Relaxed structures: K2S3

In K2S3, every K atom was replaced by Rb or Cs. Each began in the structure of K2S3, and the atoms and the lattice relaxed within its symmetry.

K2S3 (Cmc21), relaxed in r2SCAN (VASP):
{"group": "Cmc2_1", "cell": {"a": 7.304, "b": 10.034, "c": 7.437}, "sites": [["K", "4a", 0, 0.1061, 0.1129], ["K", "4a", 0, 0.4207, 0.3422], ["S", "4a", 0, 0.2017, 0.6563], ["S", "8b", 0.2286, 0.1577, 0.499]]}

K2S3 (Cmc21), relaxed in PBE (SIESTA):
{"group": "Cmc2_1", "cell": {"a": 7.28, "b": 10.208, "c": 7.464}, "sites": [["K", "4a", 0, 0.1029, 0.1142], ["K", "4a", 0, 0.4176, 0.3417], ["S", "4a", 0, 0.2024, 0.6588], ["S", "8b", 0.2343, 0.1594, 0.4973]]}

Rb2S3 (Cmc21), relaxed in r2SCAN (VASP):
{"group": "Cmc2_1", "cell": {"a": 7.502, "b": 10.534, "c": 7.76}, "sites": [["Rb", "4a", 0, 0.1063, 0.1142], ["Rb", "4a", 0, 0.4232, 0.3432], ["S", "4a", 0, 0.2013, 0.65], ["S", "8b", 0.2235, 0.1591, 0.5009]]}

Rb2S3 (Cmc21), relaxed in PBE (SIESTA):
{"group": "Cmc2_1", "cell": {"a": 7.488, "b": 10.637, "c": 7.787}, "sites": [["Rb", "4a", 0, 0.1022, 0.1163], ["Rb", "4a", 0, 0.4214, 0.3417], ["S", "4a", 0, 0.2037, 0.6523], ["S", "8b", 0.2287, 0.1618, 0.4995]]}

Cs2S3 (Cmc21), relaxed in PBE (SIESTA):
{"group": "Cmc2_1", "cell": {"a": 7.716, "b": 11.101, "c": 8.156}, "sites": [["Cs", "4a", 0, 0.101, 0.1189], ["Cs", "4a", 0, 0.4236, 0.3426], ["S", "4a", 0, 0.2048, 0.645], ["S", "8b", 0.2228, 0.1637, 0.5014]]}

Rb2S3 (Cmc21), held on the lattice of K2S3, relaxed in r2SCAN (VASP):
{"group": "Cmc2_1", "cell": {"a": 7.303, "b": 10.035, "c": 7.436}, "sites": [["Rb", "4a", 0, 0.1003, 0.1192], ["Rb", "4a", 0, 0.4348, 0.334], ["S", "4a", 0, 0.213, 0.6574], ["S", "8b", 0.2261, 0.1674, 0.4994]]}

Rb2S3 (Cmc21), held on the lattice of K2S3, relaxed in PBEsol (GPAW):
{"group": "Cmc2_1", "cell": {"a": 7.15, "b": 9.976, "c": 7.258}, "sites": [["Rb", "4a", 0, 0.0959, 0.1195], ["Rb", "4a", 0, 0.4328, 0.3345], ["S", "4a", 0, 0.2151, 0.6621], ["S", "8b", 0.2314, 0.1702, 0.4966]]}

Rb2S3 (Cmc21), held on the lattice of K2S3, relaxed in PBE (SIESTA):
{"group": "Cmc2_1", "cell": {"a": 7.278, "b": 10.205, "c": 7.466}, "sites": [["Rb", "4a", 0, 0.0968, 0.1202], ["Rb", "4a", 0, 0.4314, 0.3341], ["S", "4a", 0, 0.2135, 0.6601], ["S", "8b", 0.2316, 0.1692, 0.4974]]}
